Relaxed structures: Ga4As3Sb

In Ga4As3Sb, one As atom in 12 (site 1 of 2) was replaced by Ge, Se or Sn. All runs used one cell of 32 atoms, in which the atoms and the lattice relaxed.

Ga4As3Sb (Pmm2), relaxed in r2SCAN+D3(BJ)-ATM:
{"group": "Pmm2", "cell": {"a": 4.074, "b": 8.153, "c": 5.757}, "sites": [["As", "1a", 0, 0, 0.2493], ["As", "2h", 0.5, 0.242, 0.7497], ["Ga", "1c", 0.5, 0, 0.4914], ["Ga", "1d", 0.5, 0.5, 0.5269], ["Ga", "2g", 0, 0.2369, 0.9914], ["Sb", "1b", 0, 0.5, 0.2501]]}

Ge substituting for As (site 1 of 2) in Ga4As3Sb (Pmm2), 1 in 12, relaxed in r2SCAN:
32
Lattice="8.1645 -0.0011 5.7832 -8.1645 -0.0011 5.7832 0 -8.1931 5.7847" pbc="T T T"
As -2.041 -1.97 4.326
As 2.044 -1.986 4.334
Ga -0.028 -6.262 5.706
Ga -4.083 -1.947 5.734
Ga 0.001 -1.947 5.734
Ga 4.088 -1.938 5.732
As 0.008 -8.189 7.227
Sb -4.091 -4.111 7.221
Sb 0.009 -4.111 7.221
Sb 4.098 -4.09 7.229
As -4.079 -0.009 7.222
As -0.004 -0.009 7.222
Ga -2.041 -8.184 8.619
Ga 2.046 -8.192 8.627
Ga -6.131 -4.101 8.841
Ga -2.041 -4.101 8.833
Ga 2.049 -4.101 8.841
Ga 6.123 -4.116 8.885
As -6.117 -6.209 10.13
As -2.041 -6.208 10.117
As 2.034 -6.209 10.13
Ge 6.123 -6.206 10.119
As -2.041 -1.987 10.103
As 2.038 -1.987 10.117
Ga -4.075 -6.254 11.525
Ga -0.007 -6.254 11.525
Ga 4.11 -6.263 11.489
Ga -0.006 -1.939 11.515
As 4.074 -8.19 13.011
Sb -0.016 -4.091 13.012
Ga -2.041 -8.155 14.431
Ga 2.037 -8.193 14.41

Ge substituting for As (site 1 of 2) in Ga4As3Sb (Pmm2), 1 in 12, relaxed in PBEsol:
32
Lattice="8.1471 -0.0016 5.7719 -8.1471 -0.0016 5.7719 0 -8.1734 5.7741" pbc="T T T"
As -2.037 -1.964 4.318
As 2.04 -1.982 4.326
Ga -0.027 -6.248 5.695
Ga -4.074 -1.944 5.721
Ga 0.001 -1.944 5.721
Ga 4.08 -1.933 5.72
As 0.009 -8.169 7.216
Sb -4.083 -4.102 7.206
Sb 0.009 -4.102 7.206
Sb 4.091 -4.079 7.214
As -4.069 -0.01 7.21
As -0.004 -0.01 7.21
Ga -2.037 -8.164 8.601
Ga 2.042 -8.172 8.612
Ga -6.119 -4.092 8.824
Ga -2.037 -4.091 8.815
Ga 2.045 -4.092 8.824
Ga 6.11 -4.106 8.868
As -6.103 -6.195 10.112
As -2.037 -6.194 10.099
As 2.03 -6.195 10.112
Ge 6.11 -6.193 10.1
As -2.037 -1.981 10.082
As 2.034 -1.983 10.098
Ga -4.066 -6.239 11.503
Ga -0.007 -6.239 11.503
Ga 4.1 -6.25 11.467
Ga -0.006 -1.934 11.492
As 4.064 -8.17 12.988
Sb -0.017 -4.081 12.986
Ga 2.032 -8.174 14.384
Ga -2.037 -8.138 14.401

Ge substituting for As (site 1 of 2) in Ga4As3Sb (Pmm2), 1 in 12, relaxed in r2SCAN+D3(BJ)-ATM:
32
Lattice="8.1314 -0.0009 5.7602 -8.1314 -0.0009 5.7602 0 -8.1615 5.7615" pbc="T T T"
As -2.033 -1.961 4.308
As 2.036 -1.978 4.317
Ga -0.028 -6.239 5.683
Ga -4.066 -1.94 5.71
Ga 0.001 -1.94 5.71
Ga 4.072 -1.929 5.709
As 0.008 -8.157 7.199
Sb -4.074 -4.095 7.191
Sb 0.009 -4.095 7.191
Sb 4.082 -4.074 7.199
As -4.062 -0.009 7.194
As -0.004 -0.009 7.194
Ga -2.033 -8.152 8.583
Ga 2.038 -8.16 8.593
Ga -6.107 -4.085 8.807
Ga -2.033 -4.085 8.799
Ga 2.041 -4.085 8.807
Ga 6.099 -4.099 8.852
As -6.092 -6.186 10.089
As -2.033 -6.185 10.077
As 2.026 -6.186 10.089
Ge 6.099 -6.183 10.078
As -2.033 -1.978 10.061
As 2.03 -1.979 10.077
Ga 4.093 -6.24 11.443
Ga -4.059 -6.23 11.479
Ga -0.007 -6.23 11.479
Ga -0.006 -1.93 11.469
As 4.057 -8.158 12.959
Sb -0.016 -4.074 12.959
Ga 2.028 -8.161 14.353
Ga -2.033 -8.124 14.373

Se substituting for As (site 1 of 2) in Ga4As3Sb (Pmm2), 1 in 12, relaxed in r2SCAN:
32
Lattice="8.2223 0.0009 5.7943 -8.2223 0.0009 5.7943 0 -8.2396 5.793" pbc="T T T"
As -0.004 -0.012 1.443
Ga 2.052 -0.009 2.853
As 2.056 -1.996 4.343
As -2.056 -1.971 4.356
Ga 4.103 -1.956 5.742
Ga -4.119 -1.945 5.739
Ga 0.007 -1.945 5.739
Ga 0.09 -6.282 5.795
Sb -4.103 -4.102 7.246
Sb -0.008 -4.102 7.246
Sb 4.094 -4.126 7.24
As 4.116 -0.011 7.237
Ga -2.056 -8.226 8.644
Ga -2.056 -0.092 8.597
Ga 2.059 -0.009 8.647
Ga -6.16 -4.113 8.85
Ga 2.049 -4.113 8.85
Ga 6.167 -4.03 8.797
Ga -2.056 -4.129 8.854
As -6.149 -6.244 10.122
As -2.056 -6.245 10.137
As 2.038 -6.244 10.122
Se 6.167 -6.247 10.138
As 2.055 -1.995 10.137
As -2.056 -2.011 10.154
Ga -4.101 -6.288 11.534
Ga -0.011 -6.288 11.534
Ga 0.008 -1.955 11.536
Ga 4.021 -6.281 11.589
As -4.122 -8.235 13.029
As 0.011 -8.235 13.029
Sb 0.017 -4.125 13.034

Se substituting for As (site 1 of 2) in Ga4As3Sb (Pmm2), 1 in 12, relaxed in PBEsol:
32
Lattice="8.205 0.0009 5.7825 -8.205 0.0009 5.7825 0 -8.2198 5.7812" pbc="T T T"
As -0.006 -0.013 1.442
Ga 2.046 -0.009 2.846
As -2.051 -1.969 4.349
As 2.051 -1.991 4.334
Ga 4.094 -1.952 5.73
Ga -4.109 -1.939 5.728
Ga 0.007 -1.939 5.728
Ga 0.085 -6.266 5.78
Sb -4.093 -4.091 7.23
Sb -0.009 -4.091 7.23
Sb 4.083 -4.118 7.224
As 4.108 -0.012 7.224
Ga -2.051 -8.209 8.626
Ga -2.051 -0.087 8.583
Ga 2.056 -0.008 8.628
Ga -6.146 -4.103 8.833
Ga -2.051 -4.118 8.838
Ga 2.044 -4.103 8.833
Ga 6.154 -4.027 8.78
As -6.136 -6.229 10.099
As -2.051 -6.23 10.116
As 2.034 -6.229 10.099
Se 6.154 -6.231 10.117
As -2.051 -2.006 10.136
As 2.051 -1.99 10.117
Ga -4.093 -6.273 11.509
Ga -0.009 -6.273 11.509
Ga 0.009 -1.951 11.513
Ga 4.018 -6.265 11.562
As -4.114 -8.213 13.005
As 0.012 -8.213 13.005
Sb 0.019 -4.117 13.006

Se substituting for As (site 1 of 2) in Ga4As3Sb (Pmm2), 1 in 12, relaxed in r2SCAN+D3(BJ)-ATM:
32
Lattice="8.1893 0.0008 5.7702 -8.1893 0.0008 5.7702 0 -8.2078 5.7691" pbc="T T T"
As -0.005 -0.012 1.437
Ga 2.043 -0.009 2.84
As -2.047 -1.963 4.338
As 2.048 -1.987 4.325
Ga -4.102 -1.936 5.715
Ga 0.007 -1.936 5.715
Ga 4.086 -1.949 5.718
Ga 0.089 -6.258 5.769
Sb -4.086 -4.087 7.214
Sb -0.009 -4.087 7.214
Sb 4.078 -4.111 7.21
As 4.099 -0.011 7.207
Ga -2.047 -8.195 8.607
Ga -2.047 -0.092 8.562
Ga 2.052 -0.009 8.611
Ga -6.135 -4.097 8.814
Ga -2.047 -4.113 8.82
Ga 2.04 -4.097 8.814
Ga 6.142 -4.016 8.764
As -6.124 -6.221 10.079
As -2.047 -6.222 10.095
As 2.03 -6.221 10.079
Se 6.142 -6.225 10.096
As -2.047 -2.003 10.112
As 2.047 -1.987 10.095
Ga -4.084 -6.264 11.486
Ga -0.01 -6.264 11.486
Ga 4.006 -6.258 11.539
Ga 0.008 -1.948 11.488
As -4.105 -8.203 12.976
As 0.011 -8.203 12.976
Sb 0.017 -4.11 12.98

Sn substituting for As (site 1 of 2) in Ga4As3Sb (Pmm2), 1 in 12, relaxed in r2SCAN:
32
Lattice="8.212 -0.0004 5.8053 -8.212 -0.0004 5.8053 0 -8.2372 5.8059" pbc="T T T"
As 0.021 -0.015 1.465
Ga 2.061 -0.012 2.866
As -2.053 -1.93 4.349
As 2.058 -2.001 4.35
Ga -4.118 -1.963 5.744
Ga 0.012 -1.963 5.744
Ga 4.105 -1.947 5.745
Ga 0.092 -6.298 5.797
Sb 4.105 -4.103 7.242
As -4.117 -0.023 7.233
As 0.011 -0.023 7.233
Sb -4.124 -4.119 7.263
Sb 0.018 -4.119 7.263
As 4.085 -0.015 7.27
Ga -2.053 -0.069 8.611
Ga -2.053 -8.201 8.65
Ga 2.045 -0.013 8.671
Ga 6.159 -4.002 8.849
Ga -6.17 -4.118 8.879
Ga -2.053 -4.138 8.861
Ga 2.064 -4.118 8.879
As -2.053 -2.028 10.142
As -6.113 -6.243 10.165
As -2.053 -6.236 10.155
As 2.007 -6.243 10.165
Sn 6.159 -6.225 10.156
As 2.048 -2.002 10.156
Ga -4.078 -6.289 11.571
Ga -0.028 -6.289 11.571
Ga 4.014 -6.299 11.603
Ga 0.001 -1.948 11.55
Sb 0.001 -4.104 13.048

Sn substituting for As (site 1 of 2) in Ga4As3Sb (Pmm2), 1 in 12, relaxed in PBEsol:
32
Lattice="8.1922 -0.0006 5.7911 -8.1922 -0.0006 5.7911 0 -8.2192 5.7919" pbc="T T T"
As 0.021 -0.015 1.462
Ga 2.057 -0.012 2.859
As 2.054 -1.997 4.34
As -2.048 -1.923 4.339
Ga -4.109 -1.959 5.729
Ga 0.013 -1.959 5.729
Ga 4.095 -1.943 5.73
Ga 0.093 -6.285 5.783
Sb -4.115 -4.111 7.243
Sb 0.019 -4.111 7.243
Sb 4.095 -4.095 7.223
As -4.107 -0.023 7.218
As 0.011 -0.023 7.218
As 4.075 -0.015 7.253
Ga -2.048 -8.181 8.627
Ga -2.048 -0.07 8.59
Ga 2.04 -0.013 8.65
Ga -2.048 -4.129 8.84
Ga 6.144 -3.993 8.828
Ga -6.155 -4.11 8.858
Ga 2.059 -4.11 8.858
As -6.097 -6.23 10.14
As -2.048 -6.222 10.13
As 2.001 -6.23 10.14
Sn 6.144 -6.212 10.132
As -2.048 -2.023 10.116
As 2.042 -1.998 10.131
Ga -4.067 -6.276 11.544
Ga -0.029 -6.276 11.544
Ga 0.001 -1.944 11.521
Ga 4.003 -6.286 11.574
Sb 0.001 -4.095 13.014

Sn substituting for As (site 1 of 2) in Ga4As3Sb (Pmm2), 1 in 12, relaxed in r2SCAN+D3(BJ)-ATM:
32
Lattice="8.1787 -0.0004 5.7819 -8.1787 -0.0004 5.7819 0 -8.2048 5.7824" pbc="T T T"
As 0.021 -0.015 1.46
Ga 2.053 -0.012 2.854
As 2.05 -1.993 4.333
As -2.045 -1.919 4.332
Ga -4.102 -1.955 5.72
Ga 0.012 -1.955 5.72
Ga 4.088 -1.939 5.721
Ga 0.093 -6.274 5.774
Sb -4.108 -4.103 7.233
Sb 0.018 -4.103 7.233
Sb 4.089 -4.087 7.212
As -4.1 -0.024 7.205
As 0.011 -0.024 7.205
As 4.068 -0.016 7.242
Ga -2.045 -8.167 8.613
Ga -2.045 -0.07 8.576
Ga 2.036 -0.012 8.636
Ga -6.145 -4.102 8.845
Ga -2.045 -4.122 8.827
Ga 2.056 -4.102 8.845
Ga 6.134 -3.985 8.815
As -6.088 -6.22 10.123
As -2.045 -6.212 10.114
As 1.998 -6.22 10.123
Sn 6.134 -6.202 10.115
As -2.045 -2.019 10.101
As 2.039 -1.993 10.115
Ga -4.061 -6.265 11.525
Ga -0.029 -6.265 11.525
Ga 0.001 -1.939 11.503
Ga 3.996 -6.275 11.556
Sb 0.001 -4.088 12.994
